Relaxed structures: LiAuF6

Films of LiAuF6 with (10-10) faces were cut to different thicknesses. Each has the bulk's composition, and bare surfaces. The in-plane lattice was held at the bulk's, and all atoms relaxed.

LiAuF6 (R-3), relaxed in PBEsol (VASP):
{"group": "R-3", "cell": {"a": 5.014, "c": 13.644}, "sites": [["Au", "3a", 0, 0, 0], ["F", "18f", 0.0135, 0.3647, 0.7483], ["Li", "3b", 0, 0, 0.5]]}

The (10-10) surface of LiAuF6 (R-3), 4.3 Å film, relaxed in PBEsol (VASP):
24
Lattice="5.0145 0 0 0 13.6442 0 0 0 16.1672" pbc="T T F"
F 2.699 1.449 6.12
F 2.276 0.08 6.278
F 3.966 10.801 6.313
F 3.696 5.183 6.84
F 0.973 3.416 6.869
Au 2.338 9.976 6.929
F 1.482 11.715 6.885
F 3.116 8.204 6.965
F 1.084 6.079 7.66
F 0.716 9.298 7.721
Li 2.853 6.761 8.042
Li 2.162 2.335 8.126
Au 0 4.548 8.084
Li 0 11.37 8.084
F 4.298 13.442 8.446
F 3.93 3.017 8.507
F 1.898 0.892 9.202
Au 2.677 12.764 9.238
F 1.318 3.913 9.327
F 4.041 5.68 9.298
F 3.533 11.025 9.282
F 2.738 9.016 9.889
F 1.048 11.939 9.854
F 2.315 7.647 10.047

The (10-10) surface of LiAuF6 (R-3), 5.8 Å film, relaxed in PBEsol (VASP):
32
Lattice="5.0145 0 0 0 13.6442 0 0 0 17.6148" pbc="T T F"
F 4.422 4.027 5.363
F 0.139 9.555 6.122
F 3.092 13.429 6.058
F 1.6 2.915 6.452
F 1.014 5.582 6.838
F 4.087 12.603 6.804
F 2.402 8.331 7.022
Au 0.11 3.94 7.118
Li 2.567 1.43 7.169
F 4.234 2.242 7.428
Au 1.441 9.951 7.439
F 3.638 4.946 7.788
F 0.445 11.539 7.98
Li 3.251 6.998 8.089
F 1.693 0.731 8.687
F 4.743 7.812 8.818
F 2.779 10.38 8.797
F 0.814 3.817 8.927
Li 4.271 11.194 9.526
F 2.062 6.653 9.635
F 3.883 13.246 9.827
F 3.287 2.306 10.187
Au 1.066 8.241 10.176
Li 4.955 3.119 10.446
Au 2.397 0.608 10.496
F 0.105 9.861 10.593
F 3.435 5.589 10.81
F 1.493 12.61 10.777
F 0.907 1.633 11.163
F 2.369 8.638 11.493
F 4.43 4.763 11.557
F 3.099 0.521 12.252
